Relaxed structures: Ru9Rh

Biaxial strain was applied to Ru9Rh in the (0001) plane. Positive strain is tensile. The atoms and the rest of the lattice relaxed, so that the only stress is the imposed one.

Ru9Rh (P-6m2), -1% biaxial strain in the (0001) plane, relaxed in r2SCAN (VASP):
{"group": "P-6m2", "cell": {"a": 2.68, "c": 21.511}, "sites": [["Rh", "1b", 0, 0, 0.5], ["Ru", "1c", "1/3", "2/3", 0], ["Ru", "2g", 0, 0, 0.0996], ["Ru", "2g", 0, 0, 0.2997], ["Ru", "2h", "1/3", "2/3", 0.1999], ["Ru", "2h", "1/3", "2/3", 0.3979]]}

Ru9Rh (P-6m2), -1% biaxial strain in the (0001) plane, relaxed in PBEsol (VASP):
{"group": "P-6m2", "cell": {"a": 2.663, "c": 21.399}, "sites": [["Rh", "1b", 0, 0, 0.5], ["Ru", "1c", "1/3", "2/3", 0], ["Ru", "2g", 0, 0, 0.0996], ["Ru", "2g", 0, 0, 0.2997], ["Ru", "2h", "1/3", "2/3", 0.1999], ["Ru", "2h", "1/3", "2/3", 0.3981]]}

Ru9Rh (P-6m2), -2% biaxial strain in the (0001) plane, relaxed in r2SCAN (VASP):
{"group": "P-6m2", "cell": {"a": 2.653, "c": 21.629}, "sites": [["Rh", "1b", 0, 0, 0.5], ["Ru", "1c", "1/3", "2/3", 0], ["Ru", "2g", 0, 0, 0.0996], ["Ru", "2g", 0, 0, 0.2997], ["Ru", "2h", "1/3", "2/3", 0.1999], ["Ru", "2h", "1/3", "2/3", 0.3979]]}

Ru9Rh (P-6m2), -2% biaxial strain in the (0001) plane, relaxed in PBEsol (VASP):
{"group": "P-6m2", "cell": {"a": 2.636, "c": 21.514}, "sites": [["Rh", "1b", 0, 0, 0.5], ["Ru", "1c", "1/3", "2/3", 0], ["Ru", "2g", 0, 0, 0.0996], ["Ru", "2g", 0, 0, 0.2997], ["Ru", "2h", "1/3", "2/3", 0.1999], ["Ru", "2h", "1/3", "2/3", 0.3981]]}

Ru9Rh (P-6m2), -3% biaxial strain in the (0001) plane, relaxed in r2SCAN (VASP):
{"group": "P-6m2", "cell": {"a": 2.626, "c": 21.752}, "sites": [["Rh", "1b", 0, 0, 0.5], ["Ru", "1c", "1/3", "2/3", 0], ["Ru", "2g", 0, 0, 0.0996], ["Ru", "2g", 0, 0, 0.2996], ["Ru", "2h", "1/3", "2/3", 0.1999], ["Ru", "2h", "1/3", "2/3", 0.3978]]}

Ru9Rh (P-6m2), -3% biaxial strain in the (0001) plane, relaxed in PBEsol (VASP):
{"group": "P-6m2", "cell": {"a": 2.609, "c": 21.635}, "sites": [["Rh", "1b", 0, 0, 0.5], ["Ru", "1c", "1/3", "2/3", 0], ["Ru", "2g", 0, 0, 0.0997], ["Ru", "2g", 0, 0, 0.2997], ["Ru", "2h", "1/3", "2/3", 0.1999], ["Ru", "2h", "1/3", "2/3", 0.398]]}

Ru9Rh (P-6m2), -3% biaxial strain in the (0001) plane, other dimensions held, relaxed in r2SCAN (VASP):
{"group": "P-6m2", "cell": {"a": 2.626, "c": 21.389}, "sites": [["Rh", "1b", 0, 0, 0.5], ["Ru", "1c", "1/3", "2/3", 0], ["Ru", "2g", 0, 0, 0.0996], ["Ru", "2g", 0, 0, 0.2997], ["Ru", "2h", "1/3", "2/3", 0.1999], ["Ru", "2h", "1/3", "2/3", 0.3982]]}

Ru9Rh (P-6m2), -3% biaxial strain in the (0001) plane, other dimensions held, relaxed in PBEsol (VASP):
{"group": "P-6m2", "cell": {"a": 2.609, "c": 21.281}, "sites": [["Rh", "1b", 0, 0, 0.5], ["Ru", "1c", "1/3", "2/3", 0], ["Ru", "2g", 0, 0, 0.0997], ["Ru", "2g", 0, 0, 0.2998], ["Ru", "2h", "1/3", "2/3", 0.2], ["Ru", "2h", "1/3", "2/3", 0.3984]]}
